Computed properties of Hf8Ti4OsRu3 (I4/mmm)

This crystal was derived from Hf2TaRu (P4/mmm) by replacing Ta by Ti, then replacing 25% of the Ru by Os in an ordered pattern.

Method
Structure relaxed by r2SCAN in the program VASP. Relaxed separately: PBEsol (GPAW) and the machine-learned potential SevenNet-l3i5.

Computing times, on virtual CPUs of a shared Intel Xeon server
Method | k-points | One run
r2SCAN (VASP) | 5×5×5 | not given
PBEsol (GPAW) | 5×5×5 | 3.5 min on 8 CPUs
SevenNet-l3i5 | n/a | under 1 s on 1 CPU
One run is the wall time to compute the 16-atom cell from scratch, at fixed geometry with those k-points, plus any analysis of its bands, orbitals and charges, which differs between methods.

A machine-learned potential finds that this structure, once disturbed, distorts and gains at least 6 meV per atom. The density of states is a broadened average over interpolated bands, and can be 20% or more from the value at the Fermi level itself. The k-mesh alone can make changes of about 3% in the density of states, so its trend here is hardly resolved.

Properties
Formation energy (eV/atom): r2SCAN gives −0.372, PBEsol gives −0.303, SevenNet-l3i5 gives −0.389
Volume per atom (Å³): r2SCAN gives 18.30, PBEsol gives 17.86, SevenNet-l3i5 gives 18.31
Bulk modulus (GPa): SevenNet-l3i5 gives 141
Density of states within 0.4 eV of E_F (states/eV per atom): r2SCAN gives 1.05, PBEsol gives 1.15

It has no band gap in r2SCAN, and the states at the Fermi level are mainly Ti d and Hf d.

Stability
At 0 K, SevenNet-l3i5 finds no imaginary vibration in a supercell of 64 atoms.

Structure
The crystal is tetragonal (I4/mmm). Its primitive cell in POSCAR format:
Hf8Ti4OsRu3
1.0
0 -6.4331 0
6.4331 0 0
-3.2166 -3.2166 7.0756
Os Ru Hf Ti
1 3 8 4
Direct
0 0 0.5
0 0.5 0.5
0.5 0 0.5
0.5 0.5 0.5
0.8637 0.1363 0.2723
0.8637 0.636 0.2723
0.364 0.1363 0.2723
0.364 0.636 0.2723
0.636 0.364 0.7277
0.636 0.8637 0.7277
0.1363 0.364 0.7277
0.1363 0.8637 0.7277
0.2492 0.7508 0.0017
0.25 0.25 0
0.75 0.75 0
0.7508 0.2492 0.9983